Relaxed structures: TaVO5

In TaVO5, every O atom was replaced by S or Se. Each began in the structure of TaVO5, and the atoms and the lattice relaxed within its symmetry.

TaVO5 (I4mm), unstable to distortion according to a learned potential, relaxed in PBEsol:
{"group": "I4mm", "cell": {"a": 5.084, "c": 9.159}, "sites": [["O", "2a", 0, 0, 0.0077], ["O", "8c", 0.2424, 0.2424, 0.2475], ["Ta", "2a", 0, 0, 0.803], ["V", "2a", 0, 0, 0.1992]]}
